Relaxed structures: Sn3P4

Films of Sn3P4 with (11-20) faces were cut to different thicknesses. Each has the bulk's composition, and bare surfaces. The in-plane lattice was held at the bulk's, and all atoms relaxed.

Sn3P4 (R-3m), relaxed in r2SCAN+D3(BJ)-ATM:
{"group": "R-3m", "cell": {"a": 4.075, "c": 34.894}, "sites": [["P", "6c", 0, 0, 0.3708], ["P", "6c", 0, 0, 0.4323], ["Sn", "3a", 0, 0, 0], ["Sn", "6c", 0, 0, 0.1335]]}

The (11-20) surface of Sn3P4 (R-3m), 4.1 Å film, relaxed in r2SCAN:
14
Lattice="11.9299 0.021 0 -1.4211 6.9573 0 0 0 15.0434" pbc="T T F"
P 10.327 1.441 6.135
P 0.182 5.537 6.135
P 8.303 0.688 6.335
P 2.205 6.291 6.335
Sn 6.649 2.616 6.811
Sn 3.859 4.362 6.811
Sn 0 0 7.536
Sn -0.711 3.479 7.508
Sn 4.57 0.883 8.232
Sn 5.939 6.095 8.232
P 2.916 2.812 8.708
P 7.593 4.166 8.708
P 0.892 2.058 8.908
P 9.616 4.92 8.908

The (11-20) surface of Sn3P4 (R-3m), 4.1 Å film, relaxed in PBEsol:
14
Lattice="11.7892 -0.0001 0 -1.4166 6.9354 0 0 0 15.0434" pbc="T T F"
P 10.206 1.419 6.114
P 0.166 5.516 6.114
P 8.176 0.68 6.295
P 2.196 6.255 6.295
Sn 6.548 2.622 6.832
Sn 3.824 4.313 6.832
Sn 0 0 7.543
Sn -0.708 3.468 7.5
Sn 4.533 0.846 8.211
Sn 5.84 6.09 8.211
P 2.905 2.788 8.748
P 7.468 4.148 8.748
P 0.874 2.049 8.929
P 9.498 4.887 8.929

The (11-20) surface of Sn3P4 (R-3m), 4.1 Å film, relaxed in r2SCAN+D3(BJ)-ATM:
14
Lattice="11.8674 0.0231 0 -1.4124 6.9144 0 0 0 15.0434" pbc="T T F"
P 10.27 1.444 6.126
P 0.185 5.494 6.126
P 8.253 0.671 6.323
P 2.202 6.267 6.323
Sn 6.606 2.602 6.804
Sn 3.849 4.336 6.804
Sn 0 0 7.524
Sn -0.706 3.457 7.52
Sn 4.555 0.878 8.24
Sn 5.9 6.059 8.24
P 2.909 2.809 8.721
P 7.546 4.128 8.721
P 0.891 2.037 8.917
P 9.564 4.901 8.917

The (11-20) surface of Sn3P4 (R-3m), 6.1 Å film, relaxed in r2SCAN:
21
Lattice="11.9299 0.021 0 -1.4211 6.9573 0 0 0 17.0868" pbc="T T F"
P 8.462 0.312 6.395
P 10.515 0.956 6.405
P -0.007 6.023 6.405
P 2.047 6.666 6.395
Sn 6.608 2.146 6.648
Sn 3.901 4.832 6.648
Sn -0.711 3.479 6.785
Sn 0 0 8.543
Sn 4.364 0.898 8.543
P 0.967 2.545 8.543
P 3.018 3.219 8.543
P 7.491 3.76 8.543
P 9.542 4.434 8.543
Sn 6.145 6.08 8.543
Sn -0.711 3.479 10.302
Sn 6.608 2.146 10.438
Sn 3.901 4.832 10.438
P 8.462 0.312 10.692
P 10.515 0.956 10.681
P -0.007 6.023 10.681
P 2.047 6.666 10.692

The (11-20) surface of Sn3P4 (R-3m), 6.1 Å film, relaxed in PBEsol:
21
Lattice="11.7892 -0.0001 0 -1.4166 6.9354 0 0 0 17.0868" pbc="T T F"
P 8.346 0.33 6.372
P 10.405 0.94 6.393
P -0.033 5.996 6.393
P 2.027 6.605 6.372
Sn 6.467 2.145 6.674
Sn 3.905 4.791 6.674
Sn -0.708 3.468 6.786
Sn 0 0 8.543
Sn 4.31 0.826 8.543
P 0.958 2.534 8.543
P 3.018 3.179 8.543
P 7.354 3.756 8.543
P 9.415 4.401 8.543
Sn 6.063 6.109 8.543
Sn -0.708 3.468 10.3
Sn 6.467 2.145 10.412
Sn 3.905 4.791 10.412
P 8.346 0.33 10.715
P 10.405 0.94 10.694
P -0.033 5.996 10.694
P 2.027 6.605 10.715

The (11-20) surface of Sn3P4 (R-3m), 6.1 Å film, relaxed in r2SCAN+D3(BJ)-ATM:
21
Lattice="11.8674 0.0231 0 -1.4124 6.9144 0 0 0 17.0868" pbc="T T F"
P 8.416 0.288 6.394
P 10.466 0.943 6.408
P -0.011 5.995 6.408
P 2.039 6.649 6.394
Sn 6.577 2.135 6.628
Sn 3.878 4.802 6.628
Sn -0.706 3.457 6.781
Sn 0 0 8.543
Sn 4.346 0.903 8.543
P 0.963 2.532 8.543
P 3.007 3.211 8.543
P 7.449 3.727 8.543
P 9.492 4.406 8.543
Sn 6.109 6.034 8.543
Sn -0.706 3.457 10.305
Sn 6.577 2.135 10.458
Sn 3.878 4.802 10.458
P 8.416 0.288 10.693
P 10.466 0.943 10.679
P -0.011 5.995 10.679
P 2.039 6.649 10.693

The (11-20) surface of Sn3P4 (R-3m), 8.2 Å film, relaxed in r2SCAN:
28
Lattice="11.9299 0.021 0 -1.4211 6.9573 0 0 0 19.1302" pbc="T T F"
P 10.422 1.374 6.098
P 0.087 5.604 6.098
P 8.413 0.522 6.314
P 2.096 6.457 6.314
Sn 6.615 2.358 6.626
Sn 3.894 4.62 6.626
Sn -0.711 3.479 7.386
Sn 0 0 7.691
Sn 4.439 0.791 8.364
Sn 6.07 6.187 8.364
P 2.954 2.982 8.573
P 7.554 3.997 8.573
P 0.926 2.224 8.915
P 9.583 4.754 8.915
P 10.293 1.275 10.215
P 0.215 5.703 10.215
P 8.265 0.518 10.557
P 2.244 6.46 10.557
Sn 6.78 2.708 10.766
Sn 3.729 4.27 10.766
Sn -0.711 3.479 11.439
Sn 0 0 11.744
Sn 4.604 1.142 12.505
Sn 5.904 5.837 12.505
P 2.806 2.978 12.816
P 7.703 4 12.816
P 0.797 2.125 13.032
P 9.712 4.853 13.032

The (11-20) surface of Sn3P4 (R-3m), 8.2 Å film, relaxed in PBEsol:
28
Lattice="11.7892 -0.0001 0 -1.4166 6.9354 0 0 0 19.1302" pbc="T T F"
P 10.286 1.374 6.107
P 0.087 5.561 6.107
P 8.284 0.521 6.312
P 2.089 6.414 6.312
Sn 6.49 2.349 6.69
Sn 3.883 4.586 6.69
Sn -0.708 3.468 7.447
Sn 0 0 7.696
Sn 4.412 0.756 8.385
Sn 5.961 6.179 8.385
P 2.926 2.94 8.587
P 7.447 3.995 8.587
P 0.901 2.185 8.985
P 9.471 4.75 8.985
P 10.18 1.282 10.146
P 0.193 5.653 10.146
P 8.155 0.528 10.543
P 2.217 6.408 10.543
Sn 6.669 2.711 10.745
Sn 3.703 4.224 10.745
Sn -0.708 3.468 11.435
Sn 0 0 11.683
Sn 4.591 1.118 12.44
Sn 5.781 5.817 12.44
P 2.797 2.946 12.818
P 7.575 3.989 12.818
P 0.795 2.094 13.023
P 9.577 4.842 13.023

The (11-20) surface of Sn3P4 (R-3m), 8.2 Å film, relaxed in r2SCAN+D3(BJ)-ATM:
28
Lattice="11.8674 0.0231 0 -1.4124 6.9144 0 0 0 19.1302" pbc="T T F"
P 10.376 1.36 6.107
P 0.079 5.577 6.107
P 8.378 0.484 6.322
P 2.077 6.454 6.322
Sn 6.601 2.338 6.598
Sn 3.854 4.6 6.598
Sn -0.706 3.457 7.398
Sn 0 0 7.717
Sn 4.42 0.815 8.369
Sn 6.035 6.123 8.369
P 2.939 2.991 8.581
P 7.516 3.946 8.581
P 0.924 2.218 8.934
P 9.531 4.72 8.934
P 10.237 1.263 10.196
P 0.218 5.675 10.196
P 8.222 0.489 10.549
P 2.233 6.448 10.549
Sn 6.741 2.666 10.761
Sn 3.714 4.272 10.761
Sn -0.706 3.457 11.413
Sn 0 0 11.733
Sn 4.56 1.142 12.532
Sn 5.895 5.795 12.532
P 2.783 2.996 12.808
P 7.672 3.941 12.808
P 0.786 2.12 13.024
P 9.669 4.818 13.024

The (11-20) surface of Sn3P4 (R-3m), 10.2 Å film, relaxed in r2SCAN:
35
Lattice="11.9299 0.021 0 -1.4211 6.9573 0 0 0 21.1735" pbc="T T F"
P 8.459 0.369 6.389
P 10.529 0.98 6.36
P -0.02 5.998 6.36
P 2.05 6.61 6.389
Sn 6.666 2.26 6.539
Sn 3.843 4.718 6.539
Sn -0.711 3.479 6.84
Sn 4.45 0.97 8.394
Sn 6.058 6.009 8.394
Sn 0 0 8.461
P 2.976 3.172 8.513
P 7.532 3.806 8.513
P 0.9 2.56 8.618
P 9.609 4.418 8.618
P 8.313 0.356 10.587
P 10.412 0.905 10.587
Sn 6.634 2.436 10.587
Sn -0.711 3.479 10.587
Sn 3.874 4.543 10.587
P 0.096 6.073 10.587
P 2.196 6.622 10.587
P 0.9 2.56 12.556
P 9.609 4.418 12.556
Sn 0 0 12.712
P 2.976 3.172 12.661
P 7.532 3.806 12.661
Sn 4.45 0.97 12.779
Sn 6.058 6.009 12.779
Sn -0.711 3.479 14.334
Sn 6.666 2.26 14.634
Sn 3.843 4.718 14.634
P 8.459 0.369 14.784
P 10.529 0.98 14.813
P -0.02 5.998 14.813
P 2.05 6.61 14.784

The (11-20) surface of Sn3P4 (R-3m), 10.2 Å film, relaxed in PBEsol:
35
Lattice="11.7892 -0.0001 0 -1.4166 6.9354 0 0 0 21.1735" pbc="T T F"
P 8.336 0.379 6.381
P 10.41 0.958 6.361
P -0.037 5.977 6.361
P 2.036 6.556 6.381
Sn 6.532 2.265 6.563
Sn 3.841 4.67 6.563
Sn -0.708 3.468 6.844
Sn 4.42 0.921 8.407
Sn 5.953 6.014 8.407
Sn 0 0 8.467
P 2.975 3.14 8.519
P 7.398 3.795 8.519
P 0.893 2.548 8.628
P 9.48 4.388 8.628
P 8.203 0.367 10.587
P 10.303 0.891 10.587
Sn 6.51 2.423 10.587
Sn -0.708 3.468 10.587
Sn 3.862 4.512 10.587
P 0.07 6.044 10.587
P 2.17 6.568 10.587
P 0.893 2.548 12.545
P 9.48 4.388 12.545
Sn 0 0 12.706
P 2.975 3.14 12.654
P 7.398 3.795 12.654
Sn 4.42 0.921 12.767
Sn 5.953 6.014 12.767
Sn -0.708 3.468 14.33
Sn 6.532 2.265 14.61
Sn 3.841 4.67 14.61
P 8.336 0.379 14.793
P 10.41 0.958 14.813
P -0.037 5.977 14.813
P 2.036 6.556 14.793

The (11-20) surface of Sn3P4 (R-3m), 10.2 Å film, relaxed in r2SCAN+D3(BJ)-ATM:
35
Lattice="11.8674 0.0231 0 -1.4124 6.9144 0 0 0 21.1735" pbc="T T F"
P 8.412 0.341 6.399
P 10.478 0.965 6.372
P -0.023 5.973 6.372
P 2.043 6.596 6.399
Sn 6.638 2.249 6.531
Sn 3.817 4.688 6.531
Sn -0.706 3.457 6.848
Sn 4.44 0.977 8.406
Sn 6.015 5.961 8.406
Sn 0 0 8.473
P 2.968 3.167 8.526
P 7.487 3.771 8.526
P 0.9 2.546 8.629
P 9.555 4.391 8.629
P 8.262 0.342 10.587
P 10.354 0.9 10.587
Sn 6.586 2.407 10.587
Sn -0.706 3.457 10.587
Sn 3.869 4.531 10.587
P 0.101 6.037 10.587
P 2.193 6.595 10.587
P 0.9 2.546 12.545
P 9.555 4.391 12.545
P 2.968 3.167 12.648
P 7.487 3.771 12.648
Sn 0 0 12.7
Sn 4.44 0.977 12.768
Sn 6.015 5.961 12.768
Sn -0.706 3.457 14.326
Sn 6.638 2.249 14.643
Sn 3.817 4.688 14.643
P 8.412 0.341 14.775
P 10.478 0.965 14.801
P -0.023 5.973 14.801
P 2.043 6.596 14.775
